Relaxed structures: Co2MnGa

Biaxial strain was applied to Co2MnGa in the (001) plane. Positive strain is tensile. The atoms and the rest of the lattice relaxed, so that the only stress is the imposed one.

Co2MnGa (Fm-3m), spin-polarized, relaxed in AM05 (VASP):
{"group": "Fm-3m", "cell": {"a": 5.626}, "sites": [["Co", "8c", 0.25, 0.25, 0.25], ["Ga", "4b", 0, 0, 0.5], ["Mn", "4a", 0, 0, 0]]}

Co2MnGa (Fm-3m), +1.2% biaxial strain in the (001) plane, spin-polarized, relaxed in PBEsol (Quantum ESPRESSO):
{"group": "I4/mmm", "cell": {"a": 4.033, "c": 5.549}, "sites": [["Co", "4d", 0, 0.5, 0.25], ["Ga", "2b", 0, 0, 0.5], ["Mn", "2a", 0, 0, 0]]}

Co2MnGa (Fm-3m), +2.4% biaxial strain in the (001) plane, spin-polarized, relaxed in PBEsol (Quantum ESPRESSO):
{"group": "I4/mmm", "cell": {"a": 4.081, "c": 5.477}, "sites": [["Co", "4d", 0, 0.5, 0.25], ["Ga", "2b", 0, 0, 0.5], ["Mn", "2a", 0, 0, 0]]}

Co2MnGa (Fm-3m), +3.6% biaxial strain in the (001) plane, spin-polarized, relaxed in PBEsol (Quantum ESPRESSO):
{"group": "I4/mmm", "cell": {"a": 4.129, "c": 5.414}, "sites": [["Co", "4d", 0, 0.5, 0.25], ["Ga", "2b", 0, 0, 0.5], ["Mn", "2a", 0, 0, 0]]}

Co2MnGa (Fm-3m), +3.6% biaxial strain in the (001) plane, spin-polarized, relaxed in AM05 (VASP):
{"group": "I4/mmm", "cell": {"a": 4.121, "c": 5.409}, "sites": [["Co", "4d", 0, 0.5, 0.25], ["Ga", "2b", 0, 0, 0.5], ["Mn", "2a", 0, 0, 0]]}

Co2MnGa (Fm-3m), +3.6% biaxial strain in the (001) plane, other dimensions held, spin-polarized, relaxed in PBEsol (Quantum ESPRESSO):
{"group": "I4/mmm", "cell": {"a": 4.129, "c": 5.636}, "sites": [["Co", "4d", 0, 0.5, 0.25], ["Ga", "2b", 0, 0, 0.5], ["Mn", "2a", 0, 0, 0]]}
